Relaxed structures from a DFT study of interstitial H in ZnTe (F-43m)

They can include metastable forms and reference structures, such as a clean host or a free molecule. Learned potentials proposed many of the starting structures, and made any amorphous part.

A periodic cell (HTe64Zn64, atomic moments summing to 0.6 μB), relaxed in r2SCAN+rVV10:
129
Lattice="-12.1628 0 12.1628 0 12.1628 12.1628 -12.1628 12.1628 0" pbc="T T T"
Zn -3.042 3.043 0.014
Zn -6.076 6.075 0.002
Zn -3.049 0.016 3.049
Zn -6.083 3.045 3.047
Zn -9.123 6.085 3.044
Zn -12.161 9.123 3.042
Zn -3.063 6.105 3.054
Zn -6.045 9.084 3.059
Zn -9.023 12.065 3.067
Zn -0.199 3.226 3.256
Te -4.571 4.568 4.571
Te -7.606 7.603 4.569
Te -10.648 10.65 4.561
Te -13.758 13.681 4.64
Zn -6.08 0.002 6.08
Zn -9.123 3.044 6.086
Zn -3.082 3.059 6.125
Zn -12.163 6.085 6.084
Zn -6.092 6.089 6.092
Zn -0.013 6.111 6.112
Zn -15.203 9.125 6.083
Zn -9.129 9.13 6.083
Zn -3.045 9.13 6.088
Zn -12.166 12.179 6.091
Zn -6.085 12.171 6.086
Zn -9.131 15.204 6.089
Te -7.605 4.563 7.607
Te -10.642 7.602 7.604
Te -4.563 7.604 7.607
Te -13.678 10.638 7.603
Te -7.603 10.644 7.604
Te -16.728 13.675 7.609
Te -10.642 13.684 7.611
Te -13.69 16.731 7.615
Zn -12.16 3.042 9.121
Zn -6.056 3.05 9.099
Zn -15.203 6.083 9.124
Zn -9.127 6.086 9.126
Zn -3.047 6.09 9.135
Zn -18.241 9.12 9.121
Zn -12.164 9.123 9.124
Zn -6.083 9.128 9.126
Zn -0.014 9.089 9.092
Zn -15.198 12.162 9.121
Zn -9.122 12.165 9.127
Zn -3.043 12.168 9.127
Zn -12.166 15.208 9.127
Zn -6.081 15.206 9.124
Zn -9.121 18.238 9.12
Te -10.648 4.562 10.648
Te -13.678 7.597 10.643
Te -7.602 7.603 10.645
Te -16.713 10.634 10.638
Te -10.644 10.643 10.645
Te -4.561 10.645 10.648
Te -19.703 13.669 10.587
Te -13.684 13.683 10.646
Te -7.601 13.684 10.644
Te -16.727 16.728 10.649
Te -10.644 16.724 10.646
Te -13.688 19.768 10.65
Zn -9.028 3.081 12.072
Zn -0.026 12.071 12.071
Zn -12.161 6.092 12.178
Zn -6.084 6.09 12.171
Zn -15.197 9.121 12.162
Zn -9.121 9.129 12.164
Zn -3.042 9.133 12.173
Zn -18.231 12.152 12.16
Zn -12.164 12.166 12.166
Zn -6.084 12.168 12.166
Zn -15.206 15.207 12.165
Zn -9.123 15.206 12.164
Zn -12.166 18.248 12.166
Zn -9.116 21.27 12.158
Te -22.452 13.337 13.333
Te -13.727 4.608 13.685
Te -16.717 7.595 13.677
Te -10.641 7.609 13.686
Te -19.694 10.566 13.677
Te -13.684 10.643 13.686
Te -7.601 10.643 13.686
Te -16.724 13.681 13.685
Te -10.643 13.684 13.687
Te -4.565 13.685 13.687
Te -19.767 16.725 13.692
Te -13.684 16.723 13.686
Te -7.602 16.723 13.686
Te -16.723 19.766 13.687
Te -10.643 19.763 13.686
Te -13.681 22.814 13.694
H -23.608 14.375 14.533
Zn -9.132 6.093 15.206
Zn -12.164 9.127 15.208
Zn -6.083 9.124 15.206
Zn -15.205 12.166 15.206
Zn -9.123 12.164 15.205
Zn -18.24 15.204 15.204
Zn -12.165 15.206 15.207
Zn -15.204 18.246 15.206
Te -13.687 7.609 16.731
Te -16.725 10.645 16.73
Te -10.643 10.644 16.727
Te -19.767 13.686 16.722
Te -13.684 13.683 16.727
Te -7.603 13.683 16.727
Te -16.724 16.724 16.726
Te -10.643 16.723 16.727
Te -19.762 19.762 16.723
Te -13.682 19.764 16.725
Te -16.724 22.801 16.723
Te -22.8 16.78 16.782
Zn -9.121 9.122 18.24
Zn -12.164 12.166 18.249
Zn -15.204 15.206 18.245
Zn -18.244 18.247 18.246
Te -13.686 10.645 19.769
Te -16.723 13.684 19.766
Te -10.642 13.682 19.768
Te -19.761 16.718 19.763
Te -13.682 16.724 19.766
Te -22.796 19.76 19.764
Te -16.72 19.762 19.764
Te -19.76 22.799 19.759
Zn -9.12 12.157 21.278
Te -22.796 22.734 22.743
Te -13.68 13.685 22.81
Te -16.719 16.717 22.806
Te -19.757 19.75 22.802

A periodic cell (HTe64Zn64, charge +1), relaxed in r2SCAN+rVV10:
129
Lattice="-12.1628 0 12.1628 0 12.1628 12.1628 -12.1628 12.1628 0" pbc="T T T"
Zn -3.04 3.04 -0.001
Zn -9.126 9.126 0.001
Zn -6.08 3.042 3.038
Zn -9.118 6.084 3.039
Zn -3.042 6.08 3.038
Zn -6.084 9.119 3.039
Zn -9.127 12.163 3.034
Te -4.562 4.559 4.561
Te -7.604 7.602 4.563
Te -10.636 10.632 4.552
Te -13.685 13.682 4.558
Zn -9.126 3.042 6.085
Zn -3.041 3.042 6.066
Zn -6.082 6.083 6.074
Zn -9.122 9.122 6.08
Zn -3.042 9.125 6.085
Zn -12.162 12.16 6.055
Te -7.602 4.563 7.596
Te -10.637 7.592 7.595
Te -4.565 7.597 7.597
Te -13.671 10.619 7.578
Te -7.593 10.631 7.595
Te -16.74 13.69 7.586
Te -10.611 13.66 7.568
Te -13.692 16.726 7.595
Zn -15.305 12.067 9.026
Zn -12.062 15.276 9.022
Zn -12.164 3.04 9.124
Zn -6.121 3.014 9.112
Zn -9.127 6.075 9.121
Zn -3.019 6.112 9.112
Zn -12.163 9.1 9.117
Zn -6.074 9.125 9.121
Zn -9.097 12.16 9.117
Zn -3.039 12.164 9.123
Te -13.476 13.459 10.431
Te -10.646 4.559 10.642
Te -13.684 7.595 10.643
Te -7.606 7.603 10.629
Te -10.615 10.612 10.622
Te -4.562 10.643 10.641
Te -19.787 13.68 10.643
Te -7.599 13.68 10.643
Te -16.768 16.756 10.598
Te -13.689 19.776 10.645
Te -16.742 10.626 10.652
Te -10.639 16.725 10.653
H -14.39 14.477 11.398
Zn -18.28 12.158 12.139
Zn -12.159 18.276 12.142
Zn -9.137 3.046 12.168
Zn -12.165 6.077 12.165
Zn -6.112 6.111 12.171
Zn -15.204 9.108 12.16
Zn -9.108 9.109 12.173
Zn -3.046 9.137 12.166
Zn -12.069 12.063 12.245
Zn -6.077 12.164 12.164
Zn -9.111 15.202 12.161
Zn -6.082 18.243 12.161
Zn -15.577 15.576 12.532
Te -13.687 4.557 13.682
Te -16.725 7.599 13.682
Te -10.643 7.598 13.68
Te -19.765 10.637 13.687
Te -13.694 10.628 13.694
Te -7.601 10.642 13.681
Te -16.76 13.639 13.722
Te -22.809 13.679 13.682
Te -10.639 13.687 13.692
Te -4.561 13.683 13.682
Te -19.765 16.719 13.681
Te -7.604 16.72 13.683
Te -13.644 16.757 13.729
Te -16.72 19.761 13.679
Te -10.641 19.761 13.686
Te -13.683 22.806 13.683
Zn -12.165 3.042 15.199
Zn -9.125 6.084 15.204
Zn -12.159 9.114 15.213
Zn -6.084 9.124 15.202
Zn -15.178 12.154 15.241
Zn -9.117 12.159 15.211
Zn -3.043 12.166 15.198
Zn -18.272 15.211 15.231
Zn -12.154 15.177 15.243
Zn -15.214 18.275 15.236
Zn -12.163 21.289 15.196
Te -13.692 7.6 16.727
Te -16.729 10.635 16.723
Te -10.648 10.643 16.725
Te -19.766 13.668 16.725
Te -13.685 13.68 16.746
Te -7.607 13.69 16.723
Te -22.809 16.719 16.722
Te -16.724 16.719 16.725
Te -10.637 16.727 16.723
Te -19.765 19.762 16.721
Te -13.672 19.767 16.729
Te -16.724 22.805 16.72
Zn -12.16 6.091 18.237
Zn -9.125 9.123 18.242
Zn -18.237 12.164 18.248
Zn -6.097 12.157 18.231
Zn -21.268 15.216 18.224
Zn -18.25 18.247 18.246
Zn -12.164 18.238 18.248
Zn -15.217 21.275 18.228
Zn -12.159 12.158 18.257
Zn -15.21 15.211 18.258
Te -13.685 10.639 19.766
Te -16.724 13.679 19.768
Te -10.644 13.682 19.765
Te -19.766 16.718 19.766
Te -13.683 16.722 19.769
Te -22.81 19.765 19.768
Te -16.723 19.762 19.763
Te -19.769 22.805 19.767
Zn -12.162 9.13 21.282
Zn -9.136 12.157 21.28
Zn -18.242 15.205 21.285
Zn -15.207 18.243 21.285
Zn -21.284 18.25 21.281
Zn -18.261 21.273 21.277
Te -13.684 13.68 22.803
Te -16.724 16.72 22.807
Te -19.771 19.761 22.812
Te -22.808 22.802 22.807
Zn -12.167 12.166 24.322

A periodic cell (HTe27Zn27, charge +1), relaxed in r2SCAN+rVV10:
55
Lattice="9.1221 0 -9.1221 0 9.1221 -9.1221 9.1221 9.1221 0" pbc="T T T"
Te 10.74 10.527 -16.83
Te 13.711 13.698 -16.707
Te 16.703 16.691 -16.701
Te 10.636 7.579 -13.662
Te 7.596 10.591 -13.678
Te 13.717 10.65 -13.663
Te 10.716 13.677 -13.681
Te 16.723 13.687 -13.679
Te 13.676 16.735 -13.661
Zn 6.087 6.093 -12.163
Zn 9.128 15.189 -12.181
Zn 9.15 9.113 -12.129
Zn 12.19 12.136 -12.122
Te 10.634 4.575 -10.661
Te 4.579 10.665 -10.656
Te 16.701 10.662 -10.68
Te 7.618 13.671 -10.653
Te 10.621 16.702 -10.661
Te 7.587 7.611 -10.636
Te 13.687 7.595 -10.641
Te 10.646 10.639 -10.633
Te 13.675 13.704 -10.637
Zn 3.025 6.097 -9.104
Zn 9.149 6.124 -9.144
Zn 6.076 9.146 -9.108
Zn 12.166 9.118 -9.125
Zn 15.161 12.141 -9.142
Zn 9.125 12.169 -9.114
H 2.433 9.462 -8.714
Te 7.585 4.567 -7.672
Te 4.574 7.587 -7.588
Te 10.643 7.605 -7.601
Te 7.606 10.642 -7.6
Te 13.67 10.638 -7.605
Te 10.643 13.679 -7.6
Zn 3.037 3.048 -6.078
Zn 0.014 6.07 -6.074
Zn 6.087 6.08 -6.084
Zn 12.191 6.128 -6.106
Zn 9.125 9.134 -6.081
Zn 15.167 9.117 -6.103
Zn 6.108 12.169 -6.081
Zn 3.117 9.062 -5.959
Zn 8.79 3.386 -5.758
Te 4.57 4.552 -4.571
Te 7.617 7.582 -4.575
Te 10.642 10.641 -4.563
Zn 0.014 3.055 -3.062
Zn 3.028 0.026 -3.027
Zn 6.093 3.054 -3.049
Zn 3.066 6.081 -3.041
Zn 6.091 9.091 -3.047
Zn 3.116 3.159 -0.063
Zn 8.955 9.039 -0.09
Zn 6.09 6.077 -0.021

A periodic cell (HTe27Zn27, charge -1), relaxed in r2SCAN+rVV10:
55
Lattice="9.1221 0 -9.1221 0 9.1221 -9.1221 9.1221 9.1221 0" pbc="T T T"
Te 13.726 13.604 -16.799
Te 10.606 10.639 -16.726
Te 16.686 16.715 -16.723
Zn 18.213 15.199 -15.188
Zn 12.645 14.658 -14.667
Te 13.718 10.573 -13.764
Te 10.613 7.6 -13.683
Te 7.571 10.607 -13.677
H 13.53 13.621 -13.69
Te 10.408 13.677 -13.661
Te 16.672 13.68 -13.691
Te 13.698 16.79 -13.623
Zn 12.56 12.619 -12.619
Zn 12.15 6.091 -12.161
Zn 15.165 9.114 -12.156
Zn 18.212 12.19 -12.177
Zn 6.125 6.164 -12.095
Zn 9.192 9.213 -12.098
Te 16.686 10.643 -10.653
Te 10.776 10.748 -10.736
Te 10.609 4.569 -10.641
Te 7.684 7.635 -10.606
Te 13.626 7.623 -10.632
Te 4.553 10.629 -10.638
Te 7.561 13.674 -10.616
Te 13.7 13.752 -10.578
Te 10.599 16.72 -10.641
Zn 9.189 12.119 -9.207
Zn 12.126 3.036 -9.148
Zn 3.002 6.106 -9.093
Zn 15.158 6.108 -9.145
Zn 6.109 9.134 -9.127
Zn 11.979 9.119 -9.109
Zn 18.203 9.131 -9.121
Zn 15.17 12.164 -9.107
Zn 9.213 6.179 -9.026
Te 7.581 4.58 -7.634
Te 4.556 7.606 -7.614
Te 7.694 10.6 -7.643
Te 13.635 10.622 -7.634
Te 10.608 13.678 -7.601
Te 10.819 7.478 -7.454
Zn 9.205 9.043 -6.154
Zn 6.139 12.097 -6.157
Zn 9.029 3.019 -6.108
Zn 6.075 6.085 -6.081
Zn 3.008 9.104 -6.1
Zn 15.161 9.149 -6.099
Zn 12.153 12.163 -6.09
Te 4.545 4.554 -4.565
Te 7.571 7.631 -4.58
Te 10.606 10.643 -4.571
Zn 2.997 0.034 -3.026
Zn 6.073 3.046 -3.044
Zn 9.011 6.123 -3.006

A periodic cell (HTe27Zn27, charge +1), relaxed in HSE06:
55
Lattice="9.1221 0 -9.1221 0 9.1221 -9.1221 9.1221 9.1221 0" pbc="T T T"
Te 10.9 10.419 -16.924
Te 13.716 13.68 -16.707
Te 16.732 16.707 -16.704
H 10.127 11.517 -15.904
Te 10.668 7.583 -13.676
Te 7.598 10.599 -13.656
Te 13.728 10.648 -13.67
Te 16.751 13.681 -13.685
Te 13.706 16.721 -13.685
Te 10.71 13.727 -13.63
Zn 6.111 6.087 -12.175
Zn 6.106 12.183 -12.152
Zn 9.185 9.123 -12.143
Zn 12.194 12.136 -12.131
Zn 9.139 15.248 -12.12
Te 7.636 7.592 -10.661
Te 4.622 10.616 -10.671
Te 16.733 10.653 -10.658
Te 13.706 13.688 -10.653
Te 10.665 4.551 -10.649
Te 13.702 7.593 -10.637
Te 10.665 10.642 -10.625
Te 7.629 13.686 -10.637
Te 10.689 16.738 -10.623
Zn 3.064 6.064 -9.111
Zn 9.18 6.113 -9.14
Zn 6.142 9.121 -9.129
Zn 12.186 9.119 -9.122
Zn 15.182 12.138 -9.137
Zn 9.142 12.174 -9.115
Zn 6.1 15.207 -9.123
Te 7.585 4.59 -7.665
Te 4.614 7.577 -7.626
Te 10.659 7.61 -7.599
Te 7.63 10.638 -7.604
Te 13.683 10.642 -7.602
Te 10.665 13.677 -7.601
Zn 3.057 3.052 -6.073
Zn 0.033 6.075 -6.081
Zn 6.102 6.094 -6.068
Zn 12.193 6.116 -6.106
Zn 9.141 9.135 -6.077
Zn 15.193 9.128 -6.105
Zn 6.128 12.163 -6.082
Zn 3.182 9.024 -5.989
Zn 8.764 3.437 -5.709
Te 4.59 4.554 -4.564
Te 7.63 7.597 -4.559
Te 10.663 10.64 -4.565
Zn 3.065 0.016 -3.061
Zn 0.029 3.045 -3.054
Zn 3.078 6.076 -3.035
Zn 6.104 9.105 -3.031
Zn 3.181 3.111 -0.099
Zn 9.035 9.063 -0.059

A periodic cell (HTe27Zn27, net moment 1 μB), relaxed in HSE06:
55
Lattice="9.1221 0 -9.1221 0 9.1221 -9.1221 9.1221 9.1221 0" pbc="T T T"
Zn 15.227 15.23 -18.221
Te 11.037 10.316 -17.072
Te 13.709 13.698 -16.705
Te 16.749 16.746 -16.706
H 9.876 11.325 -15.89
Te 10.657 7.623 -13.681
Te 13.709 10.654 -13.68
Te 16.758 13.687 -13.684
Te 13.72 16.727 -13.683
Te 7.579 10.659 -13.626
Te 10.689 13.741 -13.634
Zn 6.113 6.089 -12.161
Zn 12.175 6.108 -12.156
Zn 3.065 9.119 -12.163
Zn 15.221 9.14 -12.15
Zn 9.142 9.154 -12.153
Zn 12.182 12.175 -12.153
Zn 6.086 12.174 -12.139
Zn 9.119 15.214 -12.146
Te 4.61 10.623 -10.664
Te 10.671 16.683 -10.671
Te 10.656 4.576 -10.64
Te 7.637 7.6 -10.648
Te 13.703 7.61 -10.633
Te 10.663 10.653 -10.632
Te 16.749 10.651 -10.638
Te 7.606 13.692 -10.626
Te 13.72 13.676 -10.643
Zn 6.11 3.054 -9.103
Zn 3.072 6.079 -9.126
Zn 9.147 6.104 -9.106
Zn 6.115 9.119 -9.121
Zn 12.188 9.142 -9.116
Zn 9.138 12.181 -9.116
Te 7.601 4.602 -7.602
Te 4.629 7.553 -7.611
Te 10.665 7.618 -7.596
Te 7.624 10.64 -7.602
Te 13.702 10.655 -7.594
Te 10.668 13.686 -7.599
Zn 6.104 0.037 -6.066
Zn 3.067 3.061 -6.069
Zn 0.033 6.095 -6.082
Zn 6.104 6.082 -6.057
Zn 12.184 6.113 -6.075
Zn 9.14 9.135 -6.069
Zn 6.116 12.171 -6.081
Zn 3.162 9.046 -6.045
Zn 8.977 3.235 -5.878
Te 10.671 10.641 -4.558
Te 4.576 4.571 -4.54
Te 7.614 7.613 -4.549
Zn 0.033 3.046 -3.041
Zn 3.159 3.11 -0.087
Zn 9.116 9.065 -0.067

A periodic cell (HTe27Zn27, charge -1), relaxed in HSE06:
55
Lattice="9.1221 0 -9.1221 0 9.1221 -9.1221 9.1221 9.1221 0" pbc="T T T"
Te 13.771 13.65 -16.791
Te 10.648 10.674 -16.718
Te 16.73 16.756 -16.729
Zn 12.181 9.164 -15.185
Zn 12.713 14.725 -14.659
Te 16.793 13.653 -13.77
Te 10.647 7.631 -13.678
Te 7.631 10.668 -13.674
Te 13.683 10.696 -13.682
Te 13.665 16.966 -13.702
Te 10.578 13.654 -13.6
H 13.727 13.815 -13.64
Zn 14.756 14.836 -12.607
Zn 9.138 3.089 -12.158
Zn 12.161 6.098 -12.159
Zn 15.188 9.163 -12.178
Zn 9.023 9.042 -12.106
Zn 12.086 12.118 -12.086
Te 7.452 7.426 -10.794
Te 16.716 10.679 -10.651
Te 10.624 4.609 -10.626
Te 13.673 7.635 -10.647
Te 10.593 10.54 -10.609
Te 4.573 10.667 -10.614
Te 7.608 13.691 -10.639
Te 13.593 13.652 -10.571
Te 10.638 16.757 -10.637
Zn 15.22 6.133 -9.154
Zn 6.141 9.042 -9.221
Zn 9.12 0.05 -9.125
Zn 6.087 3.088 -9.107
Zn 12.152 3.088 -9.132
Zn 3.022 6.125 -9.085
Zn 9.117 6.279 -9.128
Zn 9.117 12.136 -9.126
Zn 12.083 9.042 -9.03
Te 7.617 4.609 -7.622
Te 4.566 7.633 -7.598
Te 7.636 10.54 -7.649
Te 13.661 10.663 -7.643
Te 10.63 13.682 -7.613
Te 10.773 7.427 -7.472
Zn 9.216 9.041 -6.161
Zn 6.159 12.114 -6.155
Zn 6.116 0.11 -6.125
Zn 3.04 3.05 -6.083
Zn 9.113 3.09 -6.094
Zn 0.035 6.124 -6.098
Zn 6.085 6.098 -6.085
Te 4.557 4.569 -4.566
Te 7.596 7.635 -4.573
Te 10.602 10.664 -4.584
Zn 2.998 0.11 -3.008
Zn 6.08 3.056 -3.043
Zn 9.092 6.135 -3.027

A periodic cell (HTe27Zn27, net moment 1 μB), relaxed in HSE06:
55
Lattice="9.1221 0 -9.1221 0 9.1221 -9.1221 9.1221 9.1221 0" pbc="T T T"
Te 13.719 13.636 -16.796
Te 10.634 10.633 -16.732
Te 16.717 16.72 -16.734
Zn 18.24 15.207 -15.208
Zn 12.313 15.071 -15.055
H 13.389 14.12 -13.987
Te 10.64 7.592 -13.684
Te 7.617 10.63 -13.661
Te 13.665 10.658 -13.701
Te 16.695 13.698 -13.701
Te 10.573 13.639 -13.649
Te 13.726 16.823 -13.639
Zn 15.183 9.144 -12.183
Zn 6.088 12.166 -12.157
Zn 12.136 12.152 -12.15
Zn 18.211 12.188 -12.179
Zn 6.096 6.125 -12.148
Zn 9.138 9.113 -12.136
Te 10.633 4.551 -10.653
Te 13.682 7.599 -10.657
Te 16.708 10.645 -10.657
Te 13.666 13.698 -10.67
Te 7.647 7.579 -10.597
Te 4.584 10.629 -10.627
Te 10.664 10.598 -10.602
Te 7.614 13.66 -10.63
Te 10.631 16.719 -10.648
Zn 15.188 12.189 -9.154
Zn 9.184 6.083 -9.061
Zn 6.108 9.112 -9.105
Zn 12.172 9.072 -9.072
Zn 18.231 9.13 -9.135
Zn 9.134 12.139 -9.11
Zn 12.159 15.207 -9.125
Te 7.592 4.551 -7.612
Te 4.56 7.592 -7.604
Te 7.644 10.596 -7.58
Te 13.684 10.656 -7.615
Te 10.639 13.679 -7.605
Te 10.75 7.506 -7.496
Zn 6.109 0.05 -6.109
Zn 3.041 3.048 -6.081
Zn 9.097 3.026 -6.099
Zn 6.08 6.077 -6.081
Zn 3.038 9.121 -6.084
Zn 9.175 9.07 -6.072
Zn 6.096 12.149 -6.109
Te 4.565 4.547 -4.558
Te 7.587 7.599 -4.561
Te 10.63 10.656 -4.56
Zn 3.011 0.05 -3.012
Zn 3.041 6.077 -3.043
Zn 9.09 6.092 -3.027
Zn 3.022 3.024 -0.025
Zn 6.095 6.092 -0.033

A periodic cell (HTe27Zn27, charge -2, net moment 1 μB), relaxed in HSE06:
55
Lattice="9.1221 0 -9.1221 0 9.1221 -9.1221 9.1221 9.1221 0" pbc="T T T"
Te 13.782 13.658 -16.794
Te 10.652 10.68 -16.715
Te 16.733 16.76 -16.733
Zn 12.183 9.169 -15.184
Zn 12.719 14.711 -14.654
Te 16.8 13.659 -13.767
Te 10.647 7.636 -13.677
Te 7.63 10.668 -13.677
Te 13.685 10.714 -13.68
Te 13.675 16.967 -13.693
Te 10.576 13.662 -13.589
H 13.729 13.792 -13.638
Zn 14.746 14.817 -12.616
Zn 9.132 3.083 -12.164
Zn 12.156 6.097 -12.159
Zn 15.179 9.167 -12.186
Zn 9.026 9.047 -12.109
Zn 12.085 12.126 -12.087
Te 7.453 7.432 -10.793
Te 10.623 4.608 -10.62
Te 13.672 7.646 -10.645
Te 10.599 10.543 -10.607
Te 4.569 10.665 -10.614
Te 16.719 10.68 -10.649
Te 7.609 13.689 -10.637
Te 13.596 13.657 -10.563
Te 10.634 16.76 -10.635
Zn 6.138 9.047 -9.219
Zn 9.117 0.046 -9.128
Zn 6.08 3.08 -9.113
Zn 12.158 3.088 -9.129
Zn 3.011 6.118 -9.091
Zn 9.121 6.282 -9.124
Zn 9.114 12.133 -9.13
Zn 12.082 9.046 -9.03
Te 7.623 4.608 -7.624
Te 4.567 7.636 -7.599
Te 7.64 10.542 -7.644
Te 13.663 10.664 -7.633
Te 10.634 13.68 -7.61
Te 10.784 7.428 -7.46
Zn 9.215 9.045 -6.162
Zn 6.158 12.123 -6.157
Zn 6.112 0.097 -6.129
Zn 9.115 3.09 -6.087
Zn 0.03 6.117 -6.11
Zn 6.085 6.097 -6.089
Zn 12.156 12.171 -6.09
Te 4.559 4.572 -4.563
Te 7.597 7.646 -4.573
Te 10.612 10.666 -4.581
Zn 2.994 0.097 -3.013
Zn 6.078 3.051 -3.044
Zn 9.076 6.126 -3.031
Zn 6.095 6.125 -0.047

A periodic cell (HTe27Zn27, charge +1), relaxed in DD-RSH-CAM:
55
Lattice="9.1221 0 -9.1221 0 9.1221 -9.1221 9.1221 9.1221 0" pbc="T T T"
Te 10.895 10.42 -16.922
Te 13.716 13.681 -16.704
Te 16.731 16.705 -16.7
H 10.139 11.524 -15.9
Te 10.666 7.582 -13.676
Te 7.6 10.592 -13.658
Te 13.729 10.651 -13.669
Te 16.751 13.681 -13.684
Te 13.706 16.721 -13.684
Te 10.715 13.726 -13.631
Zn 6.111 6.086 -12.175
Zn 6.108 12.178 -12.153
Zn 9.186 9.122 -12.141
Zn 12.195 12.135 -12.13
Zn 9.145 15.248 -12.119
Te 7.636 7.592 -10.662
Te 4.621 10.613 -10.67
Te 16.732 10.656 -10.66
Te 13.706 13.69 -10.654
Te 10.663 4.551 -10.649
Te 13.702 7.593 -10.638
Te 10.664 10.643 -10.623
Te 7.629 13.687 -10.64
Te 10.691 16.743 -10.618
Zn 3.063 6.063 -9.111
Zn 9.18 6.115 -9.141
Zn 6.142 9.121 -9.129
Zn 12.185 9.119 -9.122
Zn 15.179 12.137 -9.139
Zn 9.141 12.174 -9.115
Zn 6.1 15.206 -9.123
Te 7.586 4.588 -7.673
Te 4.612 7.58 -7.628
Te 10.658 7.612 -7.598
Te 7.63 10.638 -7.604
Te 13.681 10.643 -7.601
Te 10.665 13.677 -7.601
Zn 3.057 3.052 -6.072
Zn 0.033 6.073 -6.08
Zn 6.103 6.093 -6.072
Zn 12.193 6.117 -6.107
Zn 9.14 9.134 -6.076
Zn 15.191 9.126 -6.106
Zn 6.129 12.163 -6.082
Zn 3.182 9.024 -5.986
Zn 8.76 3.439 -5.707
Te 4.592 4.554 -4.565
Te 7.631 7.595 -4.559
Te 10.663 10.64 -4.565
Zn 3.064 0.015 -3.062
Zn 0.029 3.045 -3.056
Zn 3.078 6.075 -3.036
Zn 6.105 9.104 -3.032
Zn 3.18 3.112 -0.098
Zn 9.029 9.063 -0.058

A periodic cell (HTe27Zn27, net moment 1 μB), relaxed in DD-RSH-CAM:
55
Lattice="9.1221 0 -9.1221 0 9.1221 -9.1221 9.1221 9.1221 0" pbc="T T T"
Zn 15.231 15.237 -18.221
Te 11.037 10.322 -17.075
Te 13.716 13.705 -16.705
Te 16.752 16.751 -16.702
H 9.858 11.277 -15.892
Te 10.655 7.627 -13.682
Te 13.713 10.654 -13.677
Te 16.756 13.686 -13.685
Te 13.718 16.727 -13.682
Te 7.571 10.645 -13.617
Te 10.696 13.732 -13.64
Zn 6.113 6.088 -12.162
Zn 12.171 6.112 -12.157
Zn 3.064 9.12 -12.161
Zn 12.185 12.17 -12.151
Zn 9.122 15.206 -12.157
Zn 15.225 9.142 -12.148
Zn 9.146 9.152 -12.148
Zn 6.084 12.183 -12.137
Te 4.611 10.625 -10.665
Te 10.673 16.677 -10.68
Te 10.655 4.579 -10.642
Te 7.635 7.603 -10.645
Te 13.702 7.613 -10.632
Te 10.664 10.658 -10.63
Te 16.752 10.656 -10.637
Te 7.609 13.696 -10.624
Te 13.72 13.677 -10.645
Zn 6.107 3.049 -9.107
Zn 3.072 6.079 -9.126
Zn 9.152 6.109 -9.108
Zn 6.113 9.121 -9.119
Zn 12.188 9.143 -9.115
Zn 9.138 12.184 -9.114
Te 7.604 4.598 -7.615
Te 4.634 7.548 -7.609
Te 10.666 7.622 -7.594
Te 7.624 10.644 -7.601
Te 13.701 10.657 -7.592
Te 10.667 13.69 -7.598
Zn 6.1 0.034 -6.068
Zn 3.063 3.061 -6.067
Zn 0.032 6.096 -6.08
Zn 6.114 6.076 -6.057
Zn 12.185 6.113 -6.078
Zn 9.139 9.137 -6.068
Zn 6.115 12.171 -6.081
Zn 3.162 9.05 -6.042
Zn 8.961 3.232 -5.872
Te 7.617 7.613 -4.55
Te 10.671 10.643 -4.555
Te 4.572 4.575 -4.541
Zn 0.032 3.049 -3.041
Zn 3.159 3.123 -0.082
Zn 9.117 9.061 -0.073

A periodic cell (HTe27Zn27, charge -1), relaxed in DD-RSH-CAM:
55
Lattice="9.1221 0 -9.1221 0 9.1221 -9.1221 9.1221 9.1221 0" pbc="T T T"
Te 13.773 13.654 -16.802
Te 10.648 10.673 -16.718
Te 16.731 16.756 -16.729
Zn 12.183 9.168 -15.182
Zn 12.7 14.736 -14.672
Te 16.801 13.658 -13.772
Te 10.65 7.637 -13.676
Te 7.635 10.67 -13.672
Te 13.683 10.706 -13.682
Te 13.665 16.974 -13.703
Te 10.568 13.659 -13.598
H 13.723 13.813 -13.644
Zn 14.761 14.842 -12.601
Zn 9.138 3.09 -12.155
Zn 12.161 6.097 -12.159
Zn 15.186 9.167 -12.181
Zn 9.014 9.032 -12.102
Zn 12.087 12.123 -12.086
Te 7.433 7.397 -10.814
Te 13.671 7.642 -10.65
Te 16.716 10.679 -10.652
Te 10.621 4.614 -10.623
Te 10.592 10.53 -10.607
Te 4.574 10.669 -10.61
Te 7.608 13.691 -10.639
Te 13.592 13.658 -10.562
Te 10.638 16.757 -10.636
Zn 15.221 6.138 -9.159
Zn 6.144 9.031 -9.231
Zn 9.12 0.049 -9.125
Zn 6.09 3.088 -9.108
Zn 12.148 3.089 -9.132
Zn 3.022 6.13 -9.079
Zn 9.12 6.289 -9.126
Zn 9.117 12.133 -9.126
Zn 12.078 9.028 -9.018
Te 7.639 10.528 -7.65
Te 7.621 4.615 -7.626
Te 4.569 7.639 -7.595
Te 13.659 10.664 -7.648
Te 10.63 13.68 -7.613
Te 10.8 7.391 -7.445
Zn 9.228 9.027 -6.165
Zn 6.159 12.12 -6.155
Zn 6.12 0.113 -6.129
Zn 3.04 3.047 -6.083
Zn 9.113 3.091 -6.098
Zn 0.04 6.129 -6.099
Zn 6.085 6.097 -6.085
Te 4.557 4.569 -4.566
Te 7.593 7.642 -4.575
Te 10.597 10.665 -4.586
Zn 2.994 0.113 -3.004
Zn 6.08 3.055 -3.043
Zn 9.086 6.14 -3.027
